Crystal record: C6H8N3S5Re (P-1)

C6H8N3S5Re was derived from C6H8N3O5Re (P-1) by replacing O by S.

r2SCAN+D3(BJ): meta-GGA DFT (our DFT code), gave the structure
HSE06+D3(BJ): hybrid DFT (our DFT code), relaxed for itself

Computing times, on virtual CPUs of a shared AMD EPYC server
Method | k-points | One run
r2SCAN+D3(BJ) (our DFT code) | 5×3×2 | 79 s on 2 CPUs
r2SCAN+rVV10 (VASP) | 5×3×2 | not given
MGGAC (VASP) | 5×3×2 | not given
DD-RSH-CAM (our DFT code) | 3×2×1 | 88 s on 2 CPUs
HSE06+D3(BJ) (our DFT code) | 4×2×2 | 1.8 min on 4 CPUs
One run is the wall time to compute the 46-atom cell from scratch, at fixed geometry with those k-points, plus any analysis of its bands, orbitals and charges, which differs between methods. One run of DD-RSH-CAM (our DFT code) leaves out the run for its permittivity. Semilocal runs correct the energies, forces and stresses of HSE06+D3(BJ) (our DFT code) for a coarse k-mesh, and a single run's time leaves them out.

An atom moved by 1.5 Å as the cell relaxed, so its bonds may not be those that it was built with. The cell's proportions changed by 52% as it relaxed. Spin-orbit coupling is left out of the properties listed below, though the crystal holds Re. The formation energy's elemental references include diamond-cubic C and the S8 molecule. HSE06+D3(BJ) (our DFT code): In tests on layered crystals, this functional made a layer's own lattice about 1% too small, and put the layers about 3% too close. The HSE06+D3(BJ) k-mesh is coarse, which can put its gap about 0.05 eV off.

The crystal is triclinic, P-1 (No. 2), with a = 6.765 Å, b = 9.815 Å, c = 10.768 Å, α = 112.4°, β = 97.3°, γ = 99.7°. Its sites are H 2i (0.597, 0.142, 0.7236), 2i (0.596, 0.249, 0.3798), 2i (0.102, 0.699, 0.5037), 2i (0.004, 0.163, 0.5249), 2i (0.287, 0.264, 0.2856), 2i (0.938, 0.127, 0.1466), 2i (0.175, 0.154, 0.9298), 2i (0.075, 0.713, 0.1417); C 2i (0.712, 0.085, 0.4158), 2i (0.366, 0.062, 0.2875), 2i (0.235, 0.142, 0.2517), 2i (0.041, 0.065, 0.1743), 2i (0.024, 0.092, 0.8684), 2i (0.110, 0.834, 0.1692); N 2i (0.298, 0.911, 0.2462), 2i (0.561, 0.136, 0.3615), 2i (0.118, 0.807, 0.5134); S 2i (0.085, 0.461, 0.2003), 2i (0.276, 0.504, 0.5856), 2i (0.595, 0.214, 0.0747), 2i (0.655, 0.589, 0.1321), 2i (0.308, 0.095, 0.6042); Re 2i (0.767, 0.439, 0.2059).

Property | Method and value
Band gap (eV) | r2SCAN+D3(BJ) gives 1.70, HSE06+D3(BJ) gives 2.24
Formation energy (eV/atom) | r2SCAN+D3(BJ) gives −0.182, HSE06+D3(BJ) gives −0.145
Volume per atom (Å³) | r2SCAN+D3(BJ) gives 13.85, HSE06+D3(BJ) gives 13.58
Bulk modulus (GPa) | r2SCAN+D3(BJ) gives 13, HSE06+D3(BJ) gives 13

In r2SCAN+D3(BJ) the valence edge is mainly S p; the conduction edge is mainly S p and Re d. The hybrid DD-RSH-CAM in our DFT code disagrees on the band gap, giving 3.04 eV. Local-orbital LDA in the program SIESTA disagrees on the volume per atom, giving 12.25 Å³. The machine-learned potential MACE-MPA-0+D3(BJ) has no result, as it relaxes the crystal to another structure.

At 0 K, rVV10 in our DFT code finds no imaginary vibration at the zone centre.